Relaxed structures: Ba2LaTaO6

The amount of Mg in Ba2LaTaO6 was varied, by putting it in place of one Ba atom in cells of 40 and 20 atoms. In each cell the atoms and the lattice relaxed.

Mg substituting for Ba in Ba2LaTaO6 (R-3), 12.5% Mg, relaxed in HSE06:
40
Lattice="-6.1379 3.4098 -4.9545 -6.1381 -3.5374 4.8633 0.1103 7.0192 4.9605" pbc="T T T"
La -6.185 3.394 -4.833
Ta -3.116 1.756 -2.477
O -3.729 3.322 -1.287
O -9.431 2.978 -1.184
O -6.834 5.407 -1.169
Mg -5.57 3.907 -0.553
La -9.021 5.089 -0.161
La -6.221 0.099 -0.094
O -5.991 2.336 0.707
Ba -3.192 1.66 1.032
O -11.808 1.852 1.113
O -1.997 -0.769 1.201
O -4.856 4.663 1.215
Ba -6.109 6.968 1.183
O -4.423 9.136 1.168
Ba -9.184 1.759 1.279
O -4.745 -0.93 1.434
O -7.992 -0.612 1.392
O -1.582 3.839 1.56
O -7.719 4.275 1.609
Ta -12.141 3.306 2.429
Ta -6.079 3.479 2.426
O -4.473 2.617 3.19
O -7.764 7.622 3.265
O -7.216 2.204 3.385
O -10.46 2.859 3.464
O -4.216 7.586 3.533
O -7.767 -2.243 3.648
Ba -5.981 -0.171 3.725
Ba -9.144 5.242 3.668
Ba -3.032 5.25 3.678
O -6.082 4.892 3.758
O -0.293 4.913 3.76
La -8.97 1.724 4.927
O -3.069 3.757 5.892
O -4.882 1.046 6.226
O -8.639 3.64 6.217
Ba -5.916 3.555 6.181
Ta -3.046 5.212 7.335
O -4.441 4.103 8.31

Mg substituting for Ba in Ba2LaTaO6 (R-3), 12.5% Mg, relaxed in PBEsol:
40
Lattice="-6.1116 3.4045 -4.9261 -6.1079 -3.5203 4.8384 0.1021 6.989 4.9284" pbc="T T T"
La -6.16 3.386 -4.806
Ta -3.099 1.754 -2.464
O -3.712 3.32 -1.286
O -9.392 2.969 -1.151
O -6.813 5.4 -1.161
Mg -5.554 3.901 -0.567
La -8.992 5.084 -0.16
La -6.191 0.102 -0.087
O -5.965 2.333 0.693
Ba -3.186 1.657 1.018
O -11.736 1.857 1.103
O -2.011 -0.74 1.176
O -4.831 4.659 1.215
Ba -6.09 6.942 1.167
O -4.429 9.07 1.151
Ba -9.133 1.774 1.281
O -4.748 -0.933 1.448
O -7.964 -0.59 1.363
O -1.594 3.808 1.542
O -7.7 4.266 1.607
Ta -12.092 3.31 2.417
Ta -6.055 3.469 2.414
O -4.446 2.601 3.172
O -7.716 7.587 3.225
O -7.188 2.176 3.358
O -10.41 2.866 3.458
O -4.187 7.546 3.531
O -7.702 -2.215 3.627
Ba -3.031 5.219 3.642
Ba -5.952 -0.163 3.714
O -0.317 4.908 3.739
Ba -9.095 5.229 3.664
O -6.059 4.88 3.755
La -8.926 1.718 4.899
O -3.068 3.748 5.841
O -4.858 1.062 6.186
Ba -5.893 3.547 6.155
O -8.589 3.626 6.176
Ta -3.037 5.191 7.294
O -4.417 4.062 8.271

Mg substituting for Ba in Ba2LaTaO6 (R-3), 12.5% Mg, relaxed in r2SCAN:
40
Lattice="-6.1517 3.4252 -4.9593 -6.1495 -3.5432 4.8719 0.1033 7.0335 4.9623" pbc="T T T"
La -6.199 3.407 -4.839
Ta -3.126 1.765 -2.476
O -3.745 3.33 -1.288
O -9.455 3.005 -1.19
O -6.846 5.42 -1.178
Mg -5.589 3.916 -0.56
La -9.044 5.114 -0.162
La -6.233 0.103 -0.085
O -6.009 2.349 0.708
Ba -3.193 1.659 1.048
O -11.832 1.871 1.109
O -1.997 -0.777 1.203
O -4.87 4.676 1.214
Ba -6.125 6.993 1.194
O -4.431 9.167 1.161
Ba -9.197 1.769 1.265
O -4.747 -0.936 1.43
O -7.994 -0.612 1.414
O -1.589 3.844 1.56
O -7.739 4.292 1.608
Ta -12.166 3.32 2.435
Ta -6.097 3.495 2.426
O -4.489 2.636 3.202
O -7.793 7.652 3.285
O -7.235 2.217 3.386
O -10.484 2.872 3.47
O -4.239 7.604 3.527
O -7.786 -2.255 3.657
Ba -6.004 -0.166 3.728
Ba -9.168 5.255 3.672
Ba -3.048 5.262 3.675
O -6.107 4.916 3.757
O -0.296 4.925 3.759
La -8.991 1.726 4.93
O -3.073 3.762 5.908
O -4.888 1.05 6.235
Ba -5.943 3.56 6.186
O -8.672 3.655 6.219
Ta -3.057 5.224 7.345
O -4.456 4.12 8.323

Mg substituting for Ba in Ba2LaTaO6 (R-3), 12.5% Mg, relaxed in r2SCAN+rVV10:
40
Lattice="-6.1341 3.4224 -4.9394 -6.1273 -3.5293 4.8544 0.096 7.0115 4.9398" pbc="T T T"
La -6.181 3.404 -4.818
Ta -3.115 1.763 -2.464
O -3.74 3.327 -1.283
O -9.425 3.006 -1.178
O -6.833 5.406 -1.182
Mg -5.581 3.908 -0.567
La -9.02 5.111 -0.164
La -6.211 0.107 -0.079
O -5.996 2.351 0.697
Ba -3.181 1.653 1.048
O -11.787 1.879 1.102
O -1.992 -0.769 1.195
O -4.859 4.67 1.212
Ba -6.111 6.98 1.189
O -4.426 9.138 1.152
Ba -9.162 1.771 1.256
O -4.733 -0.932 1.43
O -7.963 -0.6 1.412
O -1.593 3.826 1.549
O -7.722 4.287 1.604
Ta -12.129 3.321 2.425
Ta -6.081 3.492 2.414
O -4.478 2.628 3.191
O -7.77 7.633 3.271
O -7.218 2.209 3.367
O -10.456 2.877 3.465
O -4.231 7.578 3.511
O -7.757 -2.239 3.651
Ba -5.986 -0.158 3.714
O -6.092 4.906 3.749
O -0.307 4.916 3.74
Ba -9.139 5.246 3.663
Ba -3.048 5.244 3.655
La -8.962 1.724 4.91
O -3.069 3.754 5.881
O -4.872 1.056 6.207
Ba -5.93 3.549 6.162
O -8.641 3.651 6.193
Ta -3.052 5.208 7.316
O -4.444 4.105 8.294

Mg substituting for Ba in Ba2LaTaO6 (R-3), 25% Mg, relaxed in HSE06:
20
Lattice="2.9996 -5.1955 0 5.9992 0 0 2.9996 -1.7318 9.7219" pbc="T T T"
O 3.294 -3.287 1.15
O 1.505 -1.209 1.15
O 4.199 -0.699 1.15
Ba 5.999 -3.464 1.262
Ta 3 -1.732 2.413
O 5.716 -5.322 3.506
O 7.751 -2.78 3.506
O 4.532 -2.289 3.506
Ba 8.999 -5.195 3.667
La 5.999 -3.464 5.112
Ba 3 -1.732 5.89
O 7.484 -4.921 6.097
O 3.994 -4.021 6.097
O 6.519 -1.449 6.097
Ta 8.999 -5.195 7.371
O 4.684 -5.087 8.47
O 8.063 -3.791 8.47
O 5.251 -1.513 8.47
Mg 5.999 -3.464 9.223
La 3 -1.732 9.474

Mg substituting for Ba in Ba2LaTaO6 (R-3), 25% Mg, relaxed in PBEsol:
20
Lattice="2.9878 -5.175 0 5.9755 0 0 2.9878 -1.725 9.6601" pbc="T T T"
O 3.291 -3.288 1.145
O 1.482 -1.206 1.145
O 4.19 -0.68 1.145
Ba 5.976 -3.45 1.261
Ta 2.988 -1.725 2.395
O 5.679 -5.293 3.492
O 7.72 -2.785 3.492
O 4.527 -2.271 3.492
Ba 8.963 -5.175 3.634
La 5.976 -3.45 5.077
Ba 2.988 -1.725 5.841
O 7.452 -4.907 6.053
O 3.975 -4 6.053
O 6.5 -1.443 6.053
Ta 8.963 -5.175 7.33
O 4.673 -5.051 8.428
O 8.014 -3.778 8.428
O 5.24 -1.521 8.428
Mg 5.976 -3.45 9.14
La 2.988 -1.725 9.397

Mg substituting for Ba in Ba2LaTaO6 (R-3), 25% Mg, relaxed in r2SCAN:
20
Lattice="3.0046 -5.2041 0 6.0092 0 0 3.0046 -1.7347 9.7292" pbc="T T T"
O 3.288 -3.298 1.152
O 1.509 -1.199 1.152
O 4.217 -0.707 1.152
Ba 6.009 -3.469 1.265
Ta 3.005 -1.735 2.415
O 5.736 -5.328 3.509
O 7.756 -2.777 3.509
O 4.536 -2.303 3.509
Ba 9.014 -5.204 3.649
La 6.009 -3.469 5.122
Ba 3.005 -1.735 5.897
O 7.5 -4.931 6.104
O 3.998 -4.03 6.104
O 6.529 -1.447 6.104
Ta 9.014 -5.204 7.379
O 4.693 -5.075 8.482
O 8.058 -3.807 8.482
O 5.277 -1.526 8.482
Mg 6.009 -3.469 9.223
La 3.005 -1.735 9.467

Mg substituting for Ba in Ba2LaTaO6 (R-3), 25% Mg, relaxed in r2SCAN+rVV10:
20
Lattice="2.9944 -5.1865 0 5.9889 0 0 2.9944 -1.7288 9.6869" pbc="T T T"
O 3.275 -3.294 1.15
O 1.499 -1.189 1.15
O 4.21 -0.703 1.15
Ba 5.989 -3.458 1.265
Ta 2.994 -1.729 2.403
O 5.719 -5.306 3.498
O 7.725 -2.768 3.498
O 4.523 -2.3 3.498
Ba 8.983 -5.187 3.62
La 5.989 -3.458 5.105
Ba 2.994 -1.729 5.867
O 7.475 -4.92 6.077
O 3.979 -4.013 6.077
O 6.513 -1.44 6.077
Ta 8.983 -5.187 7.349
O 4.681 -5.045 8.448
O 8.017 -3.796 8.448
O 5.268 -1.532 8.448
Mg 5.989 -3.458 9.173
La 2.994 -1.729 9.413
